Computed properties of NiAgCuIn (Pmmm)

NiAgCuIn was derived from PtAgCuAl (Pmmm; itself made from Pt2CuAl by substitution) by replacing Al by In, then replacing Pt by Ni.

We optimised the atoms and lattice with plane-wave PBEsol in GPAW, keeping the symmetry. For comparison we relaxed it with the machine-learned potential SevenNet-0.

Computing times, on virtual CPUs of a shared Intel Xeon server
Method | k-points | One run
PBEsol (GPAW) | 10×10×10 | 2.1 min on 4 CPUs
LAK (VASP) | 10×10×10 | not given
SevenNet-0 | n/a | under 1 s on 1 CPU
One run is the wall time to compute the 4-atom cell from scratch, at fixed geometry with those k-points, plus any analysis of its bands, orbitals and charges, which differs between methods.

A machine-learned potential finds that this structure, once disturbed, distorts and gains at least 9 meV per atom. The properties listed below are for a state with no moment on Ni. The Fermi velocity is from interpolated bands, which at times puts it 10 to 20% too low. The density of states is a broadened average over interpolated bands, and can be 20% or more from the value at the Fermi level itself.

The crystal is orthorhombic (Pmmm). Its primitive cell in extended XYZ format, in Å:
4
Lattice="0 -3.9844 0 0 0 4.1193 -3.5348 0 0" pbc="T T T"
In 0 0 0
Cu -1.767 0 2.06
Ag 0 -1.992 2.06
Ni -1.767 -1.992 0

Formation energy (eV/atom): PBEsol gives −0.009, SevenNet-0 gives 0.018
Volume per atom (Å³): PBEsol gives 14.50, SevenNet-0 gives 15.27
Bulk modulus (GPa): SevenNet-0 gives 117
Density of states at E_F (states/eV per atom): PBEsol gives 0.42
Highest phonon at Γ (cm⁻¹): SevenNet-0 gives 196
Mean Fermi velocity (10⁵ m/s): PBEsol gives 6.3

It has no band gap in PBEsol.

At 0 K, local-orbital vdW-DF-cx in the program SIESTA finds no imaginary vibration at the zone centre, though SevenNet-0 finds it unstable, with imaginary vibration in a supercell of 32 atoms (down to 50i cm⁻¹).